Relaxed structures: Cu2ZnGeSe4

Shear strain was applied to Cu2ZnGeSe4 between [001] and [100]. The strain is the decrease of the right angle between them, in hundredths of a radian. Only the atoms relaxed in the strained cells.

Cu2ZnGeSe4 (I-42m), +1.8% shear strain between [001] and [100], relaxed in r2SCAN (our DFT code):
{"group": "C2", "cell": {"a": 12.414, "b": 5.579, "c": 5.579, "beta": 115.67}, "sites": [["Cu", "4c", 0.25, 0.9978, 0.7503], ["Ge", "2b", 0, 0.4993, 0.5], ["Se", "4c", 0.1289, 0.2567, 0.8735], ["Se", "4c", 0.1292, 0.7466, 0.3839], ["Zn", "2a", 0, 0.9984, 0]]}

Cu2ZnGeSe4 (I-42m), +1.8% shear strain between [001] and [100], relaxed in PBEsol (our DFT code):
{"group": "C2", "cell": {"a": 12.31, "b": 5.558, "c": 5.558, "beta": 115.8}, "sites": [["Cu", "4c", 0.25, 0.9977, 0.7502], ["Ge", "2b", 0, 0.4993, 0.5], ["Se", "4c", 0.1307, 0.255, 0.8772], ["Se", "4c", 0.1311, 0.7485, 0.3839], ["Zn", "2a", 0, 0.9983, 0]]}

Cu2ZnGeSe4 (I-42m), +1.8% shear strain between [001] and [100], relaxed in LDA (GPAW):
{"group": "C2", "cell": {"a": 12.191, "b": 5.498, "c": 5.498, "beta": 115.77}, "sites": [["Cu", "4c", 0.25, 0.9977, 0.7502], ["Ge", "2b", 0, 0.4993, 0.5], ["Se", "4c", 0.1307, 0.2538, 0.8783], ["Se", "4c", 0.131, 0.7497, 0.3826], ["Zn", "2a", 0, 0.9983, 0]]}

Cu2ZnGeSe4 (I-42m), +1.8% shear strain between [001] and [100], relaxed in HSE06 (VASP):
{"group": "C2", "cell": {"a": 12.51, "b": 5.595, "c": 5.595, "beta": 115.53}, "sites": [["Cu", "4c", 0.2499, 0.9966, 0.7503], ["Ge", "2b", 0, 0.5003, 0.5], ["Se", "4c", 0.1266, 0.2596, 0.8674], ["Se", "4c", 0.127, 0.7439, 0.3833], ["Zn", "2a", 0, 0.9996, 0]]}

Cu2ZnGeSe4 (I-42m), +1.8% shear strain between [001] and [100], relaxed in CAM-B3LYP (VASP):
{"group": "C2", "cell": {"a": 12.583, "b": 5.604, "c": 5.604, "beta": 115.41}, "sites": [["Cu", "4c", 0.25, 0.4969, 0.2495], ["Ge", "2b", 0, 0.5002, 0.5], ["Se", "4c", 0.1248, 0.2599, 0.8652], ["Se", "4c", 0.1253, 0.7434, 0.3823], ["Zn", "2a", 0, 0.9994, 0]]}

Cu2ZnGeSe4 (I-42m), +3.6% shear strain between [001] and [100], relaxed in r2SCAN (our DFT code):
{"group": "C2", "cell": {"a": 12.324, "b": 5.579, "c": 5.58, "beta": 114.84}, "sites": [["Cu", "4c", 0.2499, 0.9954, 0.7505], ["Ge", "2b", 0, 0.4988, 0.5], ["Se", "4c", 0.1287, 0.2585, 0.8729], ["Se", "4c", 0.1294, 0.7483, 0.3835], ["Zn", "2a", 0, 0.997, 0]]}

Cu2ZnGeSe4 (I-42m), +3.6% shear strain between [001] and [100], relaxed in PBEsol (our DFT code):
{"group": "C2", "cell": {"a": 12.221, "b": 5.558, "c": 5.558, "beta": 114.97}, "sites": [["Cu", "4c", 0.2498, 0.9954, 0.7503], ["Ge", "2b", 0, 0.4987, 0.5], ["Se", "4c", 0.1306, 0.2567, 0.8768], ["Se", "4c", 0.1312, 0.7502, 0.3836], ["Zn", "2a", 0, 0.9967, 0]]}

Cu2ZnGeSe4 (I-42m), +3.6% shear strain between [001] and [100], relaxed in LDA (GPAW):
{"group": "C2", "cell": {"a": 12.103, "b": 5.498, "c": 5.499, "beta": 114.94}, "sites": [["Cu", "4c", 0.2499, 0.9953, 0.7503], ["Ge", "2b", 0, 0.4986, 0.5], ["Se", "4c", 0.1305, 0.2556, 0.8778], ["Se", "4c", 0.1311, 0.7514, 0.3823], ["Zn", "2a", 0, 0.9967, 0]]}

Cu2ZnGeSe4 (I-42m), +3.6% shear strain between [001] and [100], relaxed in HSE06 (VASP):
{"group": "C2", "cell": {"a": 12.421, "b": 5.595, "c": 5.596, "beta": 114.7}, "sites": [["Cu", "4c", 0.2499, 0.9934, 0.7508], ["Ge", "2b", 0, 0.5005, 0.5], ["Se", "4c", 0.1264, 0.2614, 0.8659], ["Se", "4c", 0.1273, 0.7456, 0.3824], ["Zn", "2a", 0, 0.9988, 0]]}

Cu2ZnGeSe4 (I-42m), +3.6% shear strain between [001] and [100], relaxed in CAM-B3LYP (VASP):
{"group": "C2", "cell": {"a": 12.493, "b": 5.604, "c": 5.605, "beta": 114.57}, "sites": [["Cu", "4c", 0.2499, 0.994, 0.7506], ["Ge", "2b", 0, 0.5002, 0.5], ["Se", "4c", 0.1246, 0.2616, 0.8638], ["Se", "4c", 0.1255, 0.745, 0.3812], ["Zn", "2a", 0, 0.9987, 0]]}

Cu2ZnGeSe4 (I-42m), +5.4% shear strain between [001] and [100], relaxed in r2SCAN (our DFT code):
{"group": "C2", "cell": {"a": 12.236, "b": 5.579, "c": 5.581, "beta": 114.0}, "sites": [["Cu", "4c", 0.2496, 0.993, 0.7506], ["Ge", "2b", 0, 0.4982, 0.5], ["Se", "4c", 0.1286, 0.2603, 0.8724], ["Se", "4c", 0.1296, 0.7498, 0.383], ["Zn", "2a", 0, 0.9956, 0]]}

Cu2ZnGeSe4 (I-42m), +5.4% shear strain between [001] and [100], relaxed in PBEsol (our DFT code):
{"group": "C2", "cell": {"a": 12.132, "b": 5.558, "c": 5.56, "beta": 114.14}, "sites": [["Cu", "4c", 0.2497, 0.9931, 0.7504], ["Ge", "2b", 0, 0.498, 0.5], ["Se", "4c", 0.1305, 0.2586, 0.8764], ["Se", "4c", 0.1314, 0.7518, 0.3833], ["Zn", "2a", 0, 0.9951, 0]]}

Cu2ZnGeSe4 (I-42m), +5.4% shear strain between [001] and [100], relaxed in BEEF-vdW (VASP):
{"group": "C2", "cell": {"a": 12.497, "b": 5.7, "c": 5.702, "beta": 114.01}, "sites": [["Cu", "4c", 0.2496, 0.9934, 0.75], ["Ge", "2b", 0, 0.4981, 0.5], ["Se", "4c", 0.1287, 0.2601, 0.8724], ["Se", "4c", 0.1294, 0.7494, 0.3828], ["Zn", "2a", 0, 0.9962, 0]]}

Cu2ZnGeSe4 (I-42m), +5.4% shear strain between [001] and [100], relaxed in LDA (GPAW):
{"group": "C2", "cell": {"a": 12.015, "b": 5.498, "c": 5.5, "beta": 114.1}, "sites": [["Cu", "4c", 0.2497, 0.9929, 0.7503], ["Ge", "2b", 0, 0.498, 0.5], ["Se", "4c", 0.1304, 0.2575, 0.8774], ["Se", "4c", 0.1313, 0.7531, 0.3819], ["Zn", "2a", 0, 0.9951, 0]]}

Cu2ZnGeSe4 (I-42m), +5.4% shear strain between [001] and [100], relaxed in HSE06 (VASP):
{"group": "C2", "cell": {"a": 12.331, "b": 5.595, "c": 5.597, "beta": 113.86}, "sites": [["Cu", "4c", 0.2497, 0.9904, 0.751], ["Ge", "2b", 0, 0.5005, 0.5], ["Se", "4c", 0.1261, 0.2633, 0.8645], ["Se", "4c", 0.1275, 0.7471, 0.3815], ["Zn", "2a", 0, 0.9979, 0]]}

Cu2ZnGeSe4 (I-42m), +5.4% shear strain between [001] and [100], relaxed in CAM-B3LYP (VASP):
{"group": "C2", "cell": {"a": 12.403, "b": 5.604, "c": 5.606, "beta": 113.73}, "sites": [["Cu", "4c", 0.2498, 0.9909, 0.7506], ["Ge", "2b", 0, 0.5004, 0.5], ["Se", "4c", 0.1245, 0.2631, 0.8624], ["Se", "4c", 0.1258, 0.7465, 0.3799], ["Zn", "2a", 0, 0.9984, 0]]}
